Rh3Ni3Cu (Cm)

This crystal was derived from Co3Pt3Cu (Cm; itself made from Co by substitution) by replacing Pt by Ni, then replacing Co by Rh.

Our DFT code relaxed the cell in r2SCAN, with our DFT code's soft PAW datasets, plane waves to 500 eV, Gaussian smearing of 0.1 eV. That geometry also served for the hybrid HSE06 (our DFT code). A copy was also relaxed with PBEsol (our DFT code).

Computing times, on virtual CPUs of a shared AMD EPYC server
Method | k-points | One run
r2SCAN (our DFT code) | 17×17×5 | 3.5 min on 8 CPUs
r2SCAN (VASP) | 17×17×5 | not given
PBEsol (our DFT code) | 17×17×5 | 2.7 min on 4 CPUs
HSE06 (our DFT code) | 14×14×4 | 4.1 min on 16 CPUs
HSE12s (our DFT code) | 14×14×4 | 4.7 min on 16 CPUs
One run is the wall time to compute the 7-atom cell from scratch, at fixed geometry with those k-points, plus any analysis of its bands, orbitals and charges, which differs between methods.

r2SCAN tends to overstate a metal's moments. HSE06 tends to make a metal's bands too wide and its moments too large, so a GGA is often nearer to measurement. The density of states is a broadened average over interpolated bands, and can be 20% or more from the value at the Fermi level itself. Bulk Rh3Ni3Cu was computed with parallel spins. At its relaxed geometry under PBEsol, one antiparallel start ends within 15 meV per magnetic atom, so the true order is left open. That test may not hold for r2SCAN, which finds much larger moments.

The crystal is monoclinic (Cm). Its primitive cell in POSCAR format:
Rh3Ni3Cu
1.0
0.358 -1.3134 4.2561
0.358 1.3134 4.2561
-7.697 0 -0.0077
Rh Cu Ni
3 1 3
Direct
0.9983 0.9983 0.9927
0.5716 0.5716 0.2857
0.1427 0.1427 0.5767
0.7177 0.7177 0.8603
0.2882 0.2882 0.1456
0.8562 0.8562 0.4295
0.4254 0.4254 0.7094

Method | Formation energy (eV/atom) | Spin moment per atom (μB) | Volume per atom (Å³) | Density of states at E_F (states/eV per atom)
r2SCAN | 0.043 | 0.67 | 12.29 | 0.98
HSE06 | n/a | 0.63 | n/a | 0.49
PBEsol | 0.071 | 0.40 | 12.03 | 1.58

It has no band gap in r2SCAN, and the states at the Fermi level are mainly Rh d and Ni d. It has none in HSE06 or HSE12s either.

At 0 K, the machine-learned potential SevenNet-l3i5 finds no imaginary vibration in a supercell of 56 atoms. In r2SCAN it is unstable against its elements.